Relaxed structures: In2SnBr2I2

In In2SnBr2I2, every Sn atom was replaced by Ge or Pb. Each began in the structure of In2SnBr2I2, and the atoms and the lattice relaxed within its symmetry.

In2SnBr2I2 (C2/m), relaxed in PBEsol:
{"group": "C2/m", "cell": {"a": 15.481, "b": 4.33, "c": 8.111, "beta": 112.74}, "sites": [["Br", "4i", 0.0215, 0.5, 0.7673], ["I", "4i", 0.2138, 0, 0.2442], ["In", "4i", 0.1225, 0, 0.553], ["Sn", "2a", 0, 0, 0]]}

In2GeBr2I2 (C2/m), unstable to distortion according to a learned potential, relaxed in r2SCAN (doubtful: it relaxed to a cell whose proportions differ from the given one's by over 8%):
{"group": "C2/m", "cell": {"a": 16.759, "b": 4.257, "c": 7.554, "beta": 114.14}, "sites": [["Br", "4i", 0.0083, 0.5, 0.7585], ["Ge", "2a", 0, 0, 0], ["I", "4i", 0.1957, 0, 0.208], ["In", "4i", 0.1415, 0, 0.6034]]}

In2GeBr2I2 (C2/m), held on the lattice of In2SnBr2I2, relaxed in PBEsol:
{"group": "C2/m", "cell": {"a": 15.481, "b": 4.33, "c": 8.111, "beta": 112.74}, "sites": [["Br", "4i", 0.0211, 0.5, 0.7873], ["Ge", "2a", 0, 0, 0], ["I", "4i", 0.2055, 0, 0.2374], ["In", "4i", 0.1261, 0, 0.5596]]}

In2GeBr2I2 (C2/m), held on the lattice of In2SnBr2I2, relaxed in r2SCAN:
{"group": "C2/m", "cell": {"a": 16.135, "b": 4.424, "c": 8.118, "beta": 112.96}, "sites": [["Br", "4i", 0.0187, 0.5, 0.7859], ["Ge", "2a", 0, 0, 0], ["I", "4i", 0.2016, 0, 0.2308], ["In", "4i", 0.1344, 0, 0.575]]}
